K3NaS4O10 (Pm)

This crystal was built from K2S2O5 (P21/m) by replacing 25% of the K by Na in an ordered pattern.

We optimised the atoms and lattice with plane-wave PBEsol in our DFT code, keeping the symmetry. We then ran the hybrid HSE06 (VASP) on the result. For comparison we relaxed it with the machine-learned potential MACE-MPA-0.

Computing times, on virtual CPUs of a shared AMD EPYC server
Method | k-points | One run
PBEsol (our DFT code) | 3×4×3 | 48 s on 1 CPU
r2SCAN (our DFT code) | 3×4×3 | 35 s on 1 CPU
HSE06 (VASP) | 2×2×2 | not given
MACE-MPA-0 | n/a | under 1 s on 1 CPU
One run is the wall time to compute the 18-atom cell from scratch, at fixed geometry with those k-points, plus any analysis of its bands, orbitals and charges, which differs between methods.

The formation energy's elemental references include the S8 molecule.

The crystal is monoclinic (Pm). Its primitive cell in POSCAR format:
K3NaS4O10
1.0
6.8383 0 -0.0043
0 5.9665 0
-1.4959 0 7.3068
O S Na K
10 4 1 3
Direct
0.1426 0.75 0.5486
0.848 0.25 0.4628
0.1391 0.5446 0.836
0.8809 0.4568 0.1842
0.8809 0.0432 0.1842
0.1391 0.9554 0.836
0.4097 0.0429 0.257
0.5745 0.9565 0.7181
0.5745 0.5435 0.7181
0.4097 0.4571 0.257
0.2013 0.75 0.7515
0.8064 0.25 0.2597
0.5354 0.75 0.822
0.4612 0.25 0.1603
0.1463 0.75 0.1831
0.8579 0.25 0.8335
0.7112 0.75 0.4249
0.2812 0.25 0.563

At 0 K, PBEsol finds it unstable, with imaginary vibration at the zone centre (down to 59i cm⁻¹).

Method | Band gap (eV) | Formation energy (eV/atom) | Volume per atom (Å³) | Harmonic-mean electron mass (m_e)
PBEsol | 3.27 | −1.632 | 16.56 | 2.631
HSE06 | 4.62 | n/a | n/a | n/a
MACE-MPA-0 | n/a | −1.712 | 18.49 | n/a

In PBEsol the gap is indirect; the valence edge is mainly O p and S p; the conduction edge is mainly S p and O p.